Relaxed structures: SnSi7

One point defect at a time was put into SnSi7: Si vacancy (next to 4 Si); Sn-on-Si antisite (next to 4 Si); Sn vacancy. The perfect cell has 32 atoms. Its lattice was held, and the atoms relaxed.

A neutral Si vacancy (next to 4 Si) in SnSi7 (P-43m), 32-atom cell, relaxed in r2SCAN (VASP):
{"group": "I-42m", "cell": {"a": 11.154, "c": 11.154}, "sites": [["Si", "2b", 0, 0, 0.5], ["Si", "4c", 0, 0.5, 0], ["Si", "8i", 0.0891, 0.0891, 0.1495], ["Si", "8i", 0.1309, 0.1309, 0.6193], ["Si", "16j", 0.0013, 0.2488, 0.7398], ["Si", "16j", 0.1156, 0.3749, 0.8696], ["Sn", "8i", 0.224, 0.224, 0.0033]]}

A neutral Si vacancy (next to 4 Si) in SnSi7 (P-43m), 32-atom cell, relaxed in PBEsol (VASP):
{"group": "I-42m", "cell": {"a": 11.14, "c": 11.14}, "sites": [["Si", "2b", 0, 0, 0.5], ["Si", "4c", 0, 0.5, 0], ["Si", "8i", 0.0861, 0.0861, 0.1487], ["Si", "8i", 0.1315, 0.1315, 0.6183], ["Si", "16j", 0.0008, 0.2482, 0.7396], ["Si", "16j", 0.1154, 0.3745, 0.8695], ["Sn", "8i", 0.2219, 0.2219, 0.0037]]}

A neutral Sn-on-Si antisite (next to 4 Si) in SnSi7 (P-43m), 32-atom cell, relaxed in r2SCAN (VASP):
{"group": "I-42m", "cell": {"a": 11.154, "c": 11.154}, "sites": [["Si", "2b", 0, 0, 0.5], ["Si", "4c", 0, 0.5, 0], ["Si", "8i", 0.1182, 0.1182, 0.6303], ["Si", "8i", 0.1277, 0.1277, 0.1411], ["Si", "16j", 0.0005, 0.2526, 0.2534], ["Si", "16j", 0.1171, 0.3806, 0.8704], ["Sn", "2a", 0, 0, 0], ["Sn", "8i", 0.2482, 0.2482, 0.4995]]}

A neutral Sn-on-Si antisite (next to 4 Si) in SnSi7 (P-43m), 32-atom cell, relaxed in PBEsol (VASP):
{"group": "I-42m", "cell": {"a": 11.14, "c": 11.14}, "sites": [["Si", "2b", 0, 0, 0.5], ["Si", "4c", 0, 0.5, 0], ["Si", "8i", 0.1181, 0.1181, 0.6304], ["Si", "8i", 0.1278, 0.1278, 0.1411], ["Si", "16j", 0.0004, 0.2526, 0.2535], ["Si", "16j", 0.117, 0.3806, 0.8704], ["Sn", "2a", 0, 0, 0], ["Sn", "8i", 0.2481, 0.2481, 0.4994]]}

A neutral Sn vacancy in SnSi7 (P-43m), 32-atom cell, spin-polarized, relaxed in r2SCAN (VASP):
{"group": "I-43m", "cell": {"a": 11.154}, "sites": [["Si", "8c", 0.1185, 0.1185, 0.8815], ["Si", "24g", 0.0013, 0.2459, 0.2459], ["Si", "24g", 0.1307, 0.367, 0.633], ["Sn", "6b", 0, 0, 0.5]]}

A neutral Sn vacancy in SnSi7 (P-43m), 32-atom cell, spin-polarized, relaxed in PBEsol (VASP) (doubtful):
{"group": "I-43m", "cell": {"a": 11.14}, "sites": [["Si", "8c", 0.1146, 0.1146, 0.8854], ["Si", "24g", 0.0009, 0.2449, 0.2449], ["Si", "24g", 0.1311, 0.3665, 0.6335], ["Sn", "6b", 0, 0, 0.5]]}
